Relaxed structures: Mg3ZnO4

Biaxial strain was applied to Mg3ZnO4 in the (001) plane. Positive strain is tensile. Indices refer to the conventional cell of the ordered crystal (Cmmm). On the cubic axes of the simpler crystal in which Mg and Zn aren't told apart, (001) is of the type {110}. The atoms and the rest of the lattice relaxed, so that the only stress is the imposed one.

Mg3ZnO4 (Cmmm), relaxed in MS1 (VASP):
{"group": "Cmmm", "cell": {"a": 5.981, "b": 8.468, "c": 2.998}, "sites": [["Mg", "2a", 0, 0, 0], ["Mg", "4f", 0.25, 0.25, 0.5], ["O", "4h", 0.2439, 0, 0.5], ["O", "4i", 0, 0.2469, 0], ["Zn", "2b", 0, 0.5, 0]]}

Mg3ZnO4 (Cmmm), +1.2% biaxial strain in the (001) plane, relaxed in r2SCAN (VASP):
{"group": "Cmmm", "cell": {"a": 6.03, "b": 8.532, "c": 2.966}, "sites": [["Mg", "2a", 0, 0, 0], ["Mg", "4f", 0.25, 0.25, 0.5], ["O", "4h", 0.2447, 0, 0.5], ["O", "4i", 0, 0.2469, 0], ["Zn", "2b", 0, 0.5, 0]]}

Mg3ZnO4 (Cmmm), +1.2% biaxial strain in the (001) plane, relaxed in MS1 (VASP):
{"group": "Cmmm", "cell": {"a": 6.053, "b": 8.57, "c": 2.98}, "sites": [["Mg", "2a", 0, 0, 0], ["Mg", "4f", 0.25, 0.25, 0.5], ["O", "4h", 0.2442, 0, 0.5], ["O", "4i", 0, 0.2466, 0], ["Zn", "2b", 0, 0.5, 0]]}

Mg3ZnO4 (Cmmm), +2.4% biaxial strain in the (001) plane, relaxed in r2SCAN (VASP):
{"group": "Cmmm", "cell": {"a": 6.102, "b": 8.633, "c": 2.95}, "sites": [["Mg", "2a", 0, 0, 0], ["Mg", "4f", 0.25, 0.25, 0.5], ["O", "4h", 0.2451, 0, 0.5], ["O", "4i", 0, 0.2467, 0], ["Zn", "2b", 0, 0.5, 0]]}

Mg3ZnO4 (Cmmm), +2.4% biaxial strain in the (001) plane, relaxed in MS1 (VASP):
{"group": "Cmmm", "cell": {"a": 6.125, "b": 8.672, "c": 2.963}, "sites": [["Mg", "2a", 0, 0, 0], ["Mg", "4f", 0.25, 0.25, 0.5], ["O", "4h", 0.2445, 0, 0.5], ["O", "4i", 0, 0.2463, 0], ["Zn", "2b", 0, 0.5, 0]]}

Mg3ZnO4 (Cmmm), +3.6% biaxial strain in the (001) plane, relaxed in r2SCAN (VASP):
{"group": "Cmmm", "cell": {"a": 6.173, "b": 8.734, "c": 2.936}, "sites": [["Mg", "2a", 0, 0, 0], ["Mg", "4f", 0.25, 0.25, 0.5], ["O", "4h", 0.2454, 0, 0.5], ["O", "4i", 0, 0.2464, 0], ["Zn", "2b", 0, 0.5, 0]]}

Mg3ZnO4 (Cmmm), +3.6% biaxial strain in the (001) plane, relaxed in PBEsol (Quantum ESPRESSO):
{"group": "Cmmm", "cell": {"a": 6.188, "b": 8.759, "c": 2.943}, "sites": [["Mg", "2a", 0, 0, 0], ["Mg", "4f", 0.25, 0.25, 0.5], ["O", "4h", 0.2467, 0, 0.5], ["O", "4i", 0, 0.2462, 0], ["Zn", "2b", 0, 0.5, 0]]}

Mg3ZnO4 (Cmmm), +3.6% biaxial strain in the (001) plane, relaxed in MS1 (VASP):
{"group": "Cmmm", "cell": {"a": 6.197, "b": 8.773, "c": 2.947}, "sites": [["Mg", "2a", 0, 0, 0], ["Mg", "4f", 0.25, 0.25, 0.5], ["O", "4h", 0.2449, 0, 0.5], ["O", "4i", 0, 0.246, 0], ["Zn", "2b", 0, 0.5, 0]]}

Mg3ZnO4 (Cmmm), +3.6% biaxial strain in the (001) plane, other dimensions held, relaxed in r2SCAN (VASP):
{"group": "Cmmm", "cell": {"a": 6.173, "b": 8.734, "c": 2.985}, "sites": [["Mg", "2a", 0, 0, 0], ["Mg", "4f", 0.25, 0.25, 0.5], ["O", "4h", 0.2454, 0, 0.5], ["O", "4i", 0, 0.2467, 0], ["Zn", "2b", 0, 0.5, 0]]}

Mg3ZnO4 (Cmmm), +3.6% biaxial strain in the (001) plane, other dimensions held, relaxed in PBEsol (Quantum ESPRESSO):
{"group": "Cmmm", "cell": {"a": 6.188, "b": 8.759, "c": 2.993}, "sites": [["Mg", "2a", 0, 0, 0], ["Mg", "4f", 0.25, 0.25, 0.5], ["O", "4h", 0.2467, 0, 0.5], ["O", "4i", 0, 0.2466, 0], ["Zn", "2b", 0, 0.5, 0]]}

Mg3ZnO4 (Cmmm), +3.6% biaxial strain in the (001) plane, other dimensions held, relaxed in MS1 (VASP):
{"group": "Cmmm", "cell": {"a": 6.197, "b": 8.773, "c": 2.998}, "sites": [["Mg", "2a", 0, 0, 0], ["Mg", "4f", 0.25, 0.25, 0.5], ["O", "4h", 0.2448, 0, 0.5], ["O", "4i", 0, 0.2463, 0], ["Zn", "2b", 0, 0.5, 0]]}
